Relaxed structures: GeSi3O8

In GeSi3O8, one Ge atom in 4 was replaced by Al, Ga or Bi. All runs used one cell of 48 atoms, in which the atoms and the lattice relaxed.

Al substituting for Ge in GeSi3O8 (Immm), 1 in 4, relaxed in PBEsol:
{"group": "Fmmm", "cell": {"a": 10.913, "b": 11.953, "c": 12.086}, "sites": [["Al", "4b", 0, 0, 0.5], ["Ge", "4a", 0, 0, 0], ["Ge", "8f", 0.25, 0.25, 0.25], ["O", "8i", 0, 0, 0.1554], ["O", "8i", 0, 0, 0.3439], ["O", "16j", 0.25, 0.25, 0.0945], ["O", "16m", 0, 0.25, 0.0959], ["O", "16n", 0.2499, 0, 0.1548], ["O", "16o", 0.1304, 0.0994, 0.5], ["O", "16o", 0.131, 0.0996, 0], ["O", "32p", 0.1192, 0.151, 0.2498], ["Si", "8c", 0, 0.25, 0.25], ["Si", "8g", 0.2476, 0, 0.5], ["Si", "16n", 0.1235, 0, 0.2511], ["Si", "16o", 0.1255, 0.2474, 0.5]]}

Ga substituting for Ge in GeSi3O8 (Immm), 1 in 4, relaxed in PBEsol:
{"group": "Fmmm", "cell": {"a": 10.948, "b": 11.974, "c": 12.126}, "sites": [["Ga", "4b", 0, 0, 0.5], ["Ge", "4a", 0, 0, 0], ["Ge", "8f", 0.25, 0.25, 0.25], ["O", "8i", 0, 0, 0.1542], ["O", "8i", 0, 0, 0.3403], ["O", "16j", 0.25, 0.25, 0.0947], ["O", "16m", 0, 0.2492, 0.4044], ["O", "16n", 0.2499, 0, 0.155], ["O", "16o", 0.1304, 0.0996, 0], ["O", "16o", 0.1348, 0.1009, 0.5], ["O", "32p", 0.1192, 0.1511, 0.2492], ["Si", "8c", 0, 0.25, 0.25], ["Si", "8g", 0.2491, 0, 0.5], ["Si", "16n", 0.1238, 0, 0.2498], ["Si", "16o", 0.1258, 0.248, 0.5]]}

Bi substituting for Ge in GeSi3O8 (Immm), 1 in 4, spin-polarized, relaxed in PBEsol:
{"group": "Fmmm", "cell": {"a": 11.111, "b": 12.048, "c": 12.299}, "sites": [["Bi", "4b", 0, 0, 0.5], ["Ge", "4a", 0, 0, 0], ["Ge", "8f", 0.25, 0.25, 0.25], ["O", "8i", 0, 0, 0.15], ["O", "8i", 0, 0, 0.3282], ["O", "16j", 0.25, 0.25, 0.0952], ["O", "16m", 0, 0.2449, 0.4062], ["O", "16n", 0.2497, 0, 0.1555], ["O", "16o", 0.1278, 0.0994, 0], ["O", "16o", 0.15, 0.1047, 0.5], ["O", "32p", 0.1191, 0.1516, 0.2472], ["Si", "8c", 0, 0.25, 0.25], ["Si", "8g", 0.2429, 0, 0], ["Si", "16n", 0.1253, 0, 0.2435], ["Si", "16o", 0.1275, 0.2492, 0]]}
